Mn3Pt3SbP2 (P-6)

Mn3Pt3SbP2 was derived from Mn3Ni3AsP2 (P-6; itself made from MnNiP by substitution) by replacing As by Sb, then replacing Ni by Pt.

Structure relaxed by PBE in a DFT program. Also run on that structure: r2SCAN. Relaxed separately: the machine-learned potential MACE-MPA-0.

Computing times, on virtual CPUs of a shared Intel Xeon (Granite Rapids) server
Method | k-points | One run
PBE | 6×6×9 | 3.3 min on 2 CPUs
r2SCAN | 6×6×9 | 2.7 min on 2 CPUs
MACE-MPA-0 | n/a | under 1 s on 1 CPU
One run is the wall time to compute the 9-atom cell from scratch, at fixed geometry with those k-points, plus any analysis of its bands, orbitals and charges, which differs between methods.

A machine-learned potential finds that this structure, once disturbed, distorts and gains at least 25 meV per atom. The density of states is a broadened average over interpolated bands, and can be 20% or more from the value at the Fermi level itself. The formation energy's elemental references include antiferromagnetic fcc Mn and orthorhombic P. Bulk Mn3Pt3SbP2 was computed with parallel spins. At its relaxed geometry under PBE, the lower of two antiparallel starts ends about 30 meV per magnetic atom higher, and no other order was tried.

The crystal is hexagonal (P-6). Its primitive cell in POSCAR format:
Mn3Pt3SbP2
1.0
-3.2922 -5.7022 0
6.5844 0 0
0 0 3.8248
P Mn Pt Sb
2 3 3 1
Direct
0.6667 0.3333 0
0.3333 0.6667 0.5
0.2778 0.3691 0
0.6309 0.9087 0
0.0913 0.7222 0
0.9401 0.3709 0.5
0.6291 0.5692 0.5
0.4308 0.0599 0.5
0 0 0.5

Method | Formation energy (eV/atom) | Spin moment per atom (μB) | Volume per atom (Å³) | Density of states at E_F (states/eV per atom)
PBE | −0.238 | 1.23 | 15.96 | 0.48
MACE-MPA-0 | −0.305 | n/a | 15.96 | n/a
r2SCAN | n/a | 1.30 | n/a | 0.30

It has no band gap in PBE, and the states at the Fermi level are mainly Mn d and Pt d.

At 0 K, MACE-MPA-0 finds it unstable against strain.